Relaxed structures: NbP2

In NbP2, every Nb atom was replaced by V, Mo or W. Each began in the structure of NbP2, and the atoms and the lattice relaxed within its symmetry.

NbP2 (C2/m), relaxed in LDA (Quantum ESPRESSO):
{"group": "C2/m", "cell": {"a": 8.779, "b": 3.225, "c": 7.452, "beta": 118.95}, "sites": [["Nb", "4i", 0.1593, 0, 0.2], ["P", "4i", 0.097, 0.5, 0.8983], ["P", "4i", 0.1344, 0, 0.5262]]}

VP2 (C2/m), relaxed in r2SCAN (VASP):
{"group": "C2/m", "cell": {"a": 8.409, "b": 3.113, "c": 7.154, "beta": 119.22}, "sites": [["P", "4i", 0.1007, 0.5, 0.9033], ["P", "4i", 0.1423, 0, 0.5303], ["V", "4i", 0.1565, 0, 0.1984]]}

VP2 (C2/m), relaxed in SG4 (VASP):
{"group": "C2/m", "cell": {"a": 8.368, "b": 3.049, "c": 7.078, "beta": 119.17}, "sites": [["P", "4i", 0.1005, 0.5, 0.8986], ["P", "4i", 0.1426, 0, 0.5297], ["V", "4i", 0.156, 0, 0.1975]]}

VP2 (C2/m), relaxed in LDA (Quantum ESPRESSO):
{"group": "C2/m", "cell": {"a": 8.33, "b": 3.046, "c": 7.047, "beta": 119.17}, "sites": [["P", "4i", 0.1002, 0.5, 0.8994], ["P", "4i", 0.1433, 0, 0.5306], ["V", "4i", 0.1558, 0, 0.1973]]}

MoP2 (C2/m), relaxed in SG4 (VASP):
{"group": "C2/m", "cell": {"a": 8.426, "b": 3.112, "c": 7.437, "beta": 119.22}, "sites": [["Mo", "4i", 0.1577, 0, 0.2059], ["P", "4i", 0.1033, 0.5, 0.9019], ["P", "4i", 0.1391, 0, 0.5246]]}

MoP2 (C2/m), relaxed in LDA (Quantum ESPRESSO):
{"group": "C2/m", "cell": {"a": 8.402, "b": 3.112, "c": 7.409, "beta": 119.2}, "sites": [["Mo", "4i", 0.1576, 0, 0.2059], ["P", "4i", 0.1028, 0.5, 0.902], ["P", "4i", 0.1395, 0, 0.5254]]}

WP2 (C2/m), relaxed in SG4 (VASP):
{"group": "C2/m", "cell": {"a": 8.446, "b": 3.134, "c": 7.444, "beta": 119.23}, "sites": [["P", "4i", 0.1017, 0.5, 0.8992], ["P", "4i", 0.138, 0, 0.524], ["W", "4i", 0.1576, 0, 0.2062]]}

WP2 (C2/m), relaxed in LDA (Quantum ESPRESSO):
{"group": "C2/m", "cell": {"a": 8.419, "b": 3.134, "c": 7.409, "beta": 119.21}, "sites": [["P", "4i", 0.1012, 0.5, 0.8995], ["P", "4i", 0.1385, 0, 0.5249], ["W", "4i", 0.1577, 0, 0.2061]]}

MoP2 (C2/m), held on the lattice of NbP2, relaxed in r2SCAN (VASP):
{"group": "C2/m", "cell": {"a": 8.865, "b": 3.293, "c": 7.549, "beta": 119.07}, "sites": [["Mo", "4i", 0.1575, 0, 0.206], ["P", "4i", 0.0978, 0.5, 0.9053], ["P", "4i", 0.1388, 0, 0.5276]]}

MoP2 (C2/m), held on the lattice of NbP2, relaxed in PBEsol (VASP):
{"group": "C2/m", "cell": {"a": 8.819, "b": 3.24, "c": 7.489, "beta": 118.95}, "sites": [["Mo", "4i", 0.1567, 0, 0.205], ["P", "4i", 0.0995, 0.5, 0.903], ["P", "4i", 0.1403, 0, 0.5279]]}

MoP2 (C2/m), held on the lattice of NbP2, relaxed in SG4 (VASP):
{"group": "C2/m", "cell": {"a": 8.802, "b": 3.224, "c": 7.47, "beta": 118.95}, "sites": [["Mo", "4i", 0.1567, 0, 0.205], ["P", "4i", 0.1, 0.5, 0.9025], ["P", "4i", 0.1398, 0, 0.5275]]}

MoP2 (C2/m), held on the lattice of NbP2, relaxed in LDA (Quantum ESPRESSO):
{"group": "C2/m", "cell": {"a": 8.78, "b": 3.226, "c": 7.449, "beta": 118.96}, "sites": [["Mo", "4i", 0.1566, 0, 0.2049], ["P", "4i", 0.0995, 0.5, 0.9029], ["P", "4i", 0.1405, 0, 0.5283]]}
